Orthorhombic K2NaFe2F7 from first principles

The starting structure is that of K3Ag2F7 (Ccce), with Ag replaced by Fe, and the K on one of its sites replaced by Na.

Method
VASP relaxed the atoms and the lattice in PBE+U, with PBE PAW potentials (F, Na_pv, K_sv, Fe_pv), a 520 eV cutoff, Gaussian smearing of 0.05 eV, U = 5.3 eV on Fe d and 4×4×4 k-points along the computed cell's own vectors. r2SCAN was run once at that geometry, with no U, from the same starting spins. The spins are collinear and spin–orbit coupling is left out, so no moment has an orbital part. An atom's moment is the part within a sphere round it, so the atoms' moments needn't add up to the cell's. In a test, such moments on V to Ni lay typically 0.2 to 0.4 μB from measured ordered moments. In a test, a search of spin orders like the one below ended with antiparallel spins for three in four known antiferromagnets, and with parallel ones for seven in eight ferromagnets.

Computing times, on virtual CPUs of a shared Intel Xeon server
Method | k-points | Work | Runs | Total CPU time
PBE+U (VASP) | 4×4×4 | 1 cell of 24 atoms, relaxed | 7 | 15 h
r2SCAN (VASP) | 4×4×4 | 1 cell of 24 atoms, fixed geometry | 1 | 4.7 h
A total includes any relaxation, mostly from another method's geometry, and further runs for band edges, spin states, other properties or references, whose cells and meshes can differ.

The PBE+U formation energy is against the pure elements, each relaxed by the same method but with no U on Fe. It includes the fitted corrections of Wang et al. (2021) that the Materials Project uses: −0.462 eV for each F and −2.256 eV for each Fe. In a test on known compounds, such values lay typically 0.05 eV per atom from measured enthalpies, and over 0.18 in one case of ten. It doesn't show whether the crystal is stable against other compounds.

Results
Property | Method and value
Net spin moment of the 24-atom cell | PBE+U gives 0.00 μB, r2SCAN gives 0.00 μB
Formation energy | PBE+U gives −2.799 eV/atom
Volume | PBE+U gives 15.28 Å³ per atom

In PBE+U the state given has antiparallel spins that cancel, and a gap at the computed k-points. Its spins started with sizes of 5 μB on Fe. The crystal was first relaxed from a start with parallel spins, and two other patterns of signs were then tried at that geometry. The lower lay 17 meV per atom of Fe below the first state, so it was relaxed in its turn and is the one given. The first had parallel spins, with a net moment of 16.00 μB for this cell. An order that wasn't tried may lie lower. The relaxation kept the symmetry of the atoms and their starting spins. Any distortions of under 0.02 Å were then averaged out.

Structure
The crystal is orthorhombic (Ccce). Its 24-atom cell in JSON:
{"lattice_angstrom": [[2.9226, -10.7347, 0.0], [2.9226, 10.7347, 0.0], [0.0, 0.0, 5.8461]], "species": ["F", "F", "F", "F", "F", "F", "F", "F", "F", "F", "F", "F", "F", "F", "Na", "Na", "K", "K", "K", "K", "Fe", "Fe", "Fe", "Fe"], "fractional": [[0.5, 0.5, 0.5], [0.0, 0.0, 0.0], [0.3101, 0.6899, 0.5], [0.6899, 0.3101, 0.5], [0.1899, 0.8101, 0.0], [0.8101, 0.1899, 0.0], [0.1035, 0.2828, 0.3069], [0.8965, 0.7172, 0.3069], [0.7172, 0.8965, 0.6931], [0.2828, 0.1035, 0.6931], [0.3965, 0.2172, 0.1931], [0.6035, 0.7828, 0.1931], [0.7828, 0.6035, 0.8069], [0.2172, 0.3965, 0.8069], [0.0, 0.0, 0.5], [0.5, 0.5, 0.0], [0.8146, 0.1854, 0.5], [0.1854, 0.8146, 0.5], [0.6854, 0.3146, 0.0], [0.3146, 0.6854, 0.0], [0.406, 0.594, 0.5], [0.594, 0.406, 0.5], [0.094, 0.906, 0.0], [0.906, 0.094, 0.0]]}

Spin moments in μB, in the same order of atoms:
PBE+U: 0.00 0.00 0.03 −0.03 0.03 −0.03 0.00 0.00 0.00 0.00 0.00 0.00 0.00 0.00 0.00 0.00 0.00 0.00 0.00 0.00 3.77 −3.77 3.77 −3.77
r2SCAN: 0.00 0.00 0.04 −0.04 0.04 −0.04 0.00 0.00 0.00 0.00 0.00 0.00 0.00 0.00 0.00 0.00 0.00 0.00 0.00 0.00 3.67 −3.67 3.67 −3.67